Relaxed structures: TaV2

A uniaxial stress strained TaV2 along [111]. Positive strain is tensile. The atoms and the rest of the lattice relaxed, so that the only stress is the imposed one.

TaV2 (Fd-3m), -1.6% uniaxial strain along [111], relaxed in PBEsol (VASP):
{"group": "R-3m", "cell": {"a": 5.02, "c": 12.018}, "sites": [["Ta", "6c", 0, 0, 0.3748], ["V", "3a", 0, 0, 0], ["V", "9d", 0, 0.5, 0.5]]}

TaV2 (Fd-3m), -0.8% uniaxial strain along [111], relaxed in PBEsol (VASP):
{"group": "R-3m", "cell": {"a": 5.003, "c": 12.116}, "sites": [["Ta", "6c", 0, 0, 0.3749], ["V", "3a", 0, 0, 0], ["V", "9d", 0, 0.5, 0.5]]}

TaV2 (Fd-3m), +0.8% uniaxial strain along [111], relaxed in PBEsol (VASP):
{"group": "R-3m", "cell": {"a": 4.969, "c": 12.312}, "sites": [["Ta", "6c", 0, 0, 0.1249], ["V", "3b", 0, 0, 0.5], ["V", "9e", 0, 0.5, 0]]}

TaV2 (Fd-3m), +1.6% uniaxial strain along [111], relaxed in PBEsol (VASP):
{"group": "R-3m", "cell": {"a": 4.954, "c": 12.409}, "sites": [["Ta", "6c", 0, 0, 0.1249], ["V", "3b", 0, 0, 0.5], ["V", "9e", 0, 0.5, 0]]}

TaV2 (Fd-3m), +1.6% uniaxial strain along [111], other dimensions held, relaxed in PBEsol (VASP):
{"group": "R-3m", "cell": {"a": 4.986, "c": 12.409}, "sites": [["Ta", "6c", 0, 0, 0.3751], ["V", "3a", 0, 0, 0], ["V", "9d", 0, 0.5, 0.5]]}
